Crystal record: CdMgHg2S3Se (Pm)

CdMgHg2S3Se was built from CdZn3S3Se (Amm2; itself made from ZnS by substitution) by replacing Zn by Hg, then replacing 33.3% of the Hg by Mg in an ordered pattern.

We optimised the atoms and lattice with plane-wave r2SCAN in VASP, keeping the symmetry. We then ran the hybrid HSE06 (VASP) on the result. For comparison we relaxed it with PBEsol (VASP).

Computing times, on virtual CPUs of a shared Intel Xeon server
Method | k-points | One run
r2SCAN (VASP) | 6×4×4 | not given
r2SCAN (GPAW) | 6×4×4 | 3.4 min on 8 CPUs
PBEsol (VASP) | 6×4×4 | not given
MS2 (VASP) | 6×4×4 | not given
HSE06 (VASP) | 4×2×2 | not given
One run is the wall time to compute the 8-atom cell from scratch, at fixed geometry with those k-points, plus any analysis of its bands, orbitals and charges, which differs between methods.

Spin-orbit coupling is left out of the properties listed below, though the crystal holds Hg. The formation energy's elemental references include the S8 molecule.

Band gap (eV): r2SCAN gives 0.65, HSE06 gives 1.23, PBEsol gives 0.24
Formation energy (eV/atom): r2SCAN gives −0.684, PBEsol gives −0.566
Volume per atom (Å³): r2SCAN gives 25.89, PBEsol gives 25.40
Harmonic-mean electron mass (m_e): r2SCAN gives 0.087
Harmonic-mean hole mass (m_e): r2SCAN gives 0.25

In r2SCAN the gap is direct; the valence edge is mainly S p and Se p; the conduction edge is mainly Hg s and S s.

At 0 K, PBEsol finds no imaginary vibration at the zone centre. Its r2SCAN energy of mixing from CdHg3S3Se and CdMg3S3Se in the Amm2 structure is +7 meV/atom.

The crystal is monoclinic (Pm). Its primitive cell in POSCAR format:
CdMgHg2S3Se
1.0
4.1917 0 0
0 4.1515 5.8927
0 -4.2062 5.9314
S Mg Hg Se Cd
3 1 2 1 1
Direct
0 0.1365 0.1206
0.5 0.1251 0.6248
0.5 0.6174 0.1186
0 0.4995 0.0133
0 0.0052 0.4945
0.5 0.001 0.9995
0 0.6165 0.6387
0.5 0.4986 0.49

Mg has 3 S at 2.47 to 2.48 and 1 Se at 2.57 Å; Cd has 2 S at 2.54 to 2.55 and 2 Se at 2.63 Å.